Orthorhombic Tb3Fe2GeSi from first principles

The starting structure is that of Ce3Rh2Si2 (Pbcm), with Ce replaced by Tb, Rh replaced by Fe, and the Si on one of its sites replaced by Ge.

Method
VASP relaxed the atoms and the lattice in PBE, with PBE PAW potentials (Si, Fe_pv, Ge_d, Tb_3), a 520 eV cutoff, Gaussian smearing of 0.1 eV and 5×4×2 k-points along the computed cell's own vectors. The spins are collinear and spin–orbit coupling is left out, so no moment has an orbital part. An atom's moment is the part within a sphere round it, so the atoms' moments needn't add up to the cell's. In a test, such moments on V to Ni lay typically 0.2 to 0.4 μB from measured ordered moments. In a test, a search of spin orders like the one below ended with antiparallel spins for three in four known antiferromagnets, and with parallel ones for seven in eight ferromagnets.

Computing times, on virtual CPUs of a shared server
Method | k-points | Work | Runs | Total CPU time
PBE (VASP) | 5×4×2 | 1 cell of 28 atoms, relaxed | 4 | 8.1 h
A total includes any relaxation, mostly from another method's geometry, and further runs for band edges, spin states, other properties or references, whose cells and meshes can differ.

The 4f electrons of Tb are frozen in the core, as in Tb³⁺, so no computed moment includes theirs. By Hund's rules the free ion has 9 μB, from spin and orbit together, and a crystal's field can lower that. The PBE formation energy is against the pure elements, each relaxed by the same method, and has no fitted corrections. In a test on known compounds, such values lay typically 0.05 eV per atom from measured enthalpies, and over 0.18 in one case of ten. It doesn't show whether the crystal is stable against other compounds.

Results
Net spin moment of the 28-atom cell, without the 4f electrons of Tb: PBE gives 6.75 μB
Formation energy: PBE gives −0.489 eV/atom
Volume: PBE gives 19.73 Å³ per atom

In PBE the state given has parallel spins, and no gap or one of under 0.1 eV. Its spins started with sizes of 3 μB on Fe. The crystal was first relaxed from a start with parallel spins, and two other patterns of signs were then tried at that geometry. The first state is the one given. The nearest other had antiparallel spins that cancel, and lay 9 meV per atom of Fe above it. So small a difference leaves the true order open. The relaxation kept the symmetry of the atoms and their starting spins. Any distortions of under 0.02 Å were then averaged out.

Structure
The crystal is orthorhombic, Pbcm (No. 57), with a = 5.581 Å, b = 7.809 Å, c = 12.672 Å. These and the sites are of the conventional cell, and the computed one has 28 atoms.

Element | Site | Position | Spin moment in PBE, without the 4f electrons of Tb (μB)
Si | 4c | 0.1172, 1/4, 0 | −0.01
Fe | 8e | 0.1146, 0.9778, 0.0819 | 1.26
Ge | 4d | 0.6527, 0.4058, 1/4 | −0.01
Tb | 4d | 0.1299, 0.2548, 1/4 | −0.20
Tb | 8e | 0.6383, 0.1113, 0.1010 | −0.21